Trigonal V6C3N from first principles

This crystal was derived from Ta6C3N (R3) by replacing Ta by V.

Structure relaxed by r2SCAN in the program VASP. Relaxed separately: the machine-learned potential PET-MAD-S 1.6.

Computing times, on virtual CPUs of a shared AMD EPYC server
Method | k-points | One run
r2SCAN (VASP) | 7×7×7 | not given
r2SCAN (GPAW) | 7×7×7 | 9.2 min on 8 CPUs
r2SCAN-L (VASP) | 7×7×7 | not given
PET-MAD-S 1.6 | n/a | under 1 s on 1 CPU
PBEsol+DMFT (w2dynamics) | 8×8×8 | not given
One run is the wall time to compute the 10-atom cell from scratch, at fixed geometry with those k-points, plus any analysis of its bands, orbitals and charges, which differs between methods. DMFT's k-points and times are for primitive cells, which can have fewer atoms, and one run covers its bands and all the iterations of its loop.

The formation energy's elemental references include diamond-cubic C. The density of states is a broadened average over interpolated bands, and can be 20% or more from the value at the Fermi level itself.

The crystal is trigonal (R3). Its primitive cell in JSON:
{"lattice_angstrom": [[2.5153, 1.4522, 4.6039], [-2.5153, 1.4522, 4.6039], [0.0, -2.9045, 4.6039]], "species": ["C", "C", "C", "N", "V", "V", "V", "V", "V", "V"], "fractional": [[0.9067, 0.9067, 0.9067], [0.5943, 0.5943, 0.5943], [0.0927, 0.0927, 0.0927], [0.4064, 0.4064, 0.4064], [0.3202, 0.6753, 0.0038], [0.6753, 0.0038, 0.3202], [0.0038, 0.3202, 0.6753], [0.5012, 0.1798, 0.8185], [0.1798, 0.8185, 0.5012], [0.8185, 0.5012, 0.1798]]}

Property | r2SCAN | PET-MAD-S 1.6
Formation energy (eV/atom) | −0.755 | −0.800
Volume per atom (Å³) | 10.09 | 9.99
Bulk modulus (GPa) | n/a | 249
Density of states at E_F (states/eV per atom) | 0.63 | n/a

It has no band gap in r2SCAN, and the states at the Fermi level are mainly V d. Dynamical mean-field theory (PBEsol+DMFT in w2dynamics; U = 5.8 eV and J = 0.64 eV on V d; a static U of 6 eV on N p) describes the paramagnet at 600 K. Such results depend on U and J, and some true Mott insulators stay metals. The paramagnet is a Fermi liquid. It has a mass enhancement of 1.3 and no large unscreened d moment.

At 0 K, PET-MAD-S 1.6 finds no imaginary vibration in a supercell of 80 atoms.